Relaxed structures: Pb4SnSSe4

Films of Pb4SnSSe4 were cut with (100) or (110) faces. Each has the bulk's composition, and bare surfaces. Indices refer to the conventional cell of the ordered crystal (I4/m). The in-plane lattice was held at the bulk's, and all atoms relaxed.

Pb4SnSSe4 (I4/m), relaxed in HSE06 (VASP):
{"group": "I4/m", "cell": {"a": 9.643, "c": 6.11}, "sites": [["Pb", "8h", 0.0959, 0.7063, 0], ["S", "2a", 0, 0, 0], ["Se", "8h", 0.0968, 0.7041, 0.5], ["Sn", "2b", 0, 0, 0.5]]}

The (100) surface of Pb4SnSSe4 (I4/m), 9.5 Å film, relaxed in HSE06 (VASP):
20
Lattice="6.1103 0 0 0 9.6424 0 0 0 21.6927" pbc="T T F"
Pb 0 0.847 6.598
Se 3.055 0.919 6.592
Se 0 7.806 7.42
Pb 3.055 7.9 7.584
Sn 0 4.932 8.561
S 3.055 4.873 8.573
Se 0 2.067 9.207
Pb 3.055 2.161 9.173
Pb 0 8.798 10.44
Se 3.055 8.671 10.508
Se 0 5.793 11.185
Pb 3.055 5.665 11.253
Pb 0 2.66 12.519
Se 3.055 2.754 12.486
Sn 3.055 9.532 13.131
S 0 9.59 13.12
Pb 0 6.564 14.109
Se 3.055 6.657 14.273
Se 0 3.902 15.101
Pb 3.055 3.974 15.095

The (110) surface of Pb4SnSSe4 (I4/m), 13.5 Å film, relaxed in HSE06 (VASP):
20
Lattice="6.1103 0 0 -3.0551 6.8182 0 0 0 25.0195" pbc="T T F"
Se 0 1.283 6.504
Pb 3.055 1.323 6.622
Se 3.055 3.921 7.616
Pb 0 3.86 7.717
Sn 0 0.062 8.967
S 3.055 0.084 9.091
Se 0 2.642 10.342
Pb 3.055 2.705 10.403
Pb 0 5.595 11.742
Se 3.055 5.491 11.887
Se 3.055 1.327 13.132
Pb 0 1.224 13.277
Pb 3.055 4.114 14.617
Se 0 4.177 14.678
S 3.055 6.734 15.929
Sn 0 6.756 16.052
Pb 0 2.959 17.302
Se 3.055 2.897 17.404
Pb 3.055 5.495 18.398
Se 0 5.535 18.516

The (110) surface of Pb4SnSSe4 (I4/m), 13.5 Å film, relaxed in PBEsol (VASP):
20
Lattice="6.0427 0 0 -3.0214 6.7466 0 0 0 25.0195" pbc="T T F"
Se 0 1.297 6.578
Pb 3.021 1.353 6.712
Se 3.021 3.971 7.737
Pb 0 3.866 7.827
Sn 0 0.007 9.022
S 3.021 0.053 9.123
Se 0 2.64 10.446
Pb 3.021 2.68 10.475
Se 3.021 5.427 11.837
Pb 0 5.482 11.756
Se 3.021 1.319 13.183
Pb 0 1.264 13.263
Pb 3.021 4.066 14.544
Se 0 4.106 14.574
S 3.021 6.694 15.896
Sn 0 6.739 15.998
Pb 0 2.881 17.192
Se 3.021 2.776 17.282
Pb 3.021 5.394 18.308
Se 0 5.45 18.442

The (110) surface of Pb4SnSSe4 (I4/m), 13.5 Å film, relaxed in r2SCAN (VASP):
20
Lattice="6.1178 0 0 -3.0589 6.8282 0 0 0 25.0195" pbc="T T F"
Se 0 1.294 6.521
Pb 3.059 1.314 6.617
Se 3.059 3.924 7.603
Pb 0 3.892 7.721
Sn 0 0.062 8.972
S 3.059 0.083 9.096
Se 0 2.651 10.347
Pb 3.059 2.725 10.407
Pb 0 5.591 11.74
Se 3.059 5.496 11.899
Se 3.059 1.333 13.12
Pb 0 1.237 13.279
Pb 3.059 4.103 14.612
Se 0 4.177 14.672
S 3.059 6.745 15.923
Sn 0 6.767 16.047
Pb 0 2.936 17.299
Se 3.059 2.904 17.416
Pb 3.059 5.515 18.402
Se 0 5.534 18.498
